Relaxed structures: K2PtCl4

In K2PtCl4, every Cl atom was replaced by F or Br. Each began in the structure of K2PtCl4, and the atoms and the lattice relaxed within its symmetry.

K2PtCl4 (P4/mmm), relaxed in r2SCAN (VASP):
{"group": "P4/mmm", "cell": {"a": 7.02, "c": 4.127}, "sites": [["Cl", "4j", 0.2332, 0.2332, 0], ["K", "2e", 0, 0.5, 0.5], ["Pt", "1a", 0, 0, 0]]}

K2PtF4 (P4/mmm), relaxed in PBEsol (GPAW):
{"group": "P4/mmm", "cell": {"a": 6.012, "c": 3.502}, "sites": [["F", "4j", 0.2325, 0.2325, 0], ["K", "2e", 0, 0.5, 0.5], ["Pt", "1a", 0, 0, 0]]}

K2PtBr4 (P4/mmm), held on the lattice of K2PtCl4, relaxed in r2SCAN (VASP):
{"group": "P4/mmm", "cell": {"a": 7.02, "c": 4.127}, "sites": [["Br", "4j", 0.2455, 0.2455, 0], ["K", "2e", 0, 0.5, 0.5], ["Pt", "1a", 0, 0, 0]]}

K2PtBr4 (P4/mmm), held on the lattice of K2PtCl4, relaxed in PBEsol (GPAW):
{"group": "P4/mmm", "cell": {"a": 6.948, "c": 4.12}, "sites": [["Br", "4j", 0.2468, 0.2468, 0], ["K", "2e", 0, 0.5, 0.5], ["Pt", "1a", 0, 0, 0]]}
